Crystal record: LaMnP2 (R-3m)

This crystal was modelled from LaHfP2 (R-3m) by replacing Hf by Ti, then replacing Ti by Mn.

VASP relaxed the cell in r2SCAN, with PBE PAW potentials (P, Mn_pv, La), a 500 eV cutoff, Gaussian smearing of 0.1 eV. That geometry also served for the hybrid HSE06 (VASP) and PBEsol+SOC (VASP). A copy was also relaxed with PBEsol (VASP).

Computing times, on virtual CPUs of a shared Intel Xeon server
Method | k-points | One run
r2SCAN (VASP) | 11×11×11 | not given
PBEsol (VASP) | 11×11×11 | not given
PBEsol+SOC (VASP) | 11×11×11 | not given
SCAN+rVV10 (VASP) | 11×11×11 | not given
HSE06 (VASP) | 10×10×10 | not given
PBEsol+DMFT (w2dynamics) | 12×12×12 | 5.9 min on 8 CPUs
One run is the wall time to compute the 4-atom cell from scratch, at fixed geometry with those k-points, plus any analysis of its bands, orbitals and charges, which differs between methods. HSE06 (VASP) takes its exact exchange from every second k-point along each axis. DMFT's k-points and times are for primitive cells, which can have fewer atoms, and one run covers its bands and all the iterations of its loop.

r2SCAN tends to overstate a metal's moments. The formation energy's elemental references include antiferromagnetic fcc Mn and orthorhombic P. The Fermi velocity is from interpolated bands, which at times puts it 10 to 20% too low. HSE06 tends to make a metal's bands too wide and its moments too large, so a GGA is often nearer to measurement. The density of states is a broadened average over interpolated bands, and can be 20% or more from the value at the Fermi level itself. Bulk LaMnP2 was computed with parallel spins. At its relaxed geometry under PBEsol, the lower of two antiparallel starts ends about 30 meV per magnetic atom higher, and no other order was tried. That test may not hold for r2SCAN, which finds much larger moments.

{"space_group": "R-3m (No. 166, hexagonal axes)", "abc_angstrom": [3.974, 3.974, 17.99], "angles": [90, 90, 120], "sites": [["P", "6c", 0, 0, 0.2324], ["La", "3a", 0, 0, 0], ["Mn", "3b", 0, 0, 0.5]]}

Property | r2SCAN | HSE06 | PBEsol | PBEsol+SOC
Formation energy (eV/atom) | −0.984 | n/a | −0.902 | n/a
Spin moment per atom (μB) | 0.89 | 0.94 | 0.49 | 0.64
Volume per atom (Å³) | 20.51 | n/a | 17.69 | n/a
Density of states at E_F (states/eV per atom) | 0.62 | 0.47 | 0.72 | 0.73
Mean Fermi velocity (10⁵ m/s) | 4.6 | n/a | 2.2 | n/a

It has no band gap in r2SCAN, and the states at the Fermi level are mainly Mn d and P p. It has none in HSE06 either. Dynamical mean-field theory (PBEsol+DMFT in w2dynamics; U = 6 eV and J = 0.76 eV on Mn d; a static U of 2 eV on P p; no 4f states) describes the paramagnet at 600 K. Such results depend on U and J, and some true Mott insulators stay metals. The paramagnet is a bad metal, in which d electrons of Mn scatter too strongly to form quasiparticles, so it has no mass enhancement. It has unscreened d moments of up to 3.2 μB.

At 0 K, the machine-learned potential PET-OMat-S finds no imaginary vibration in a supercell of 32 atoms.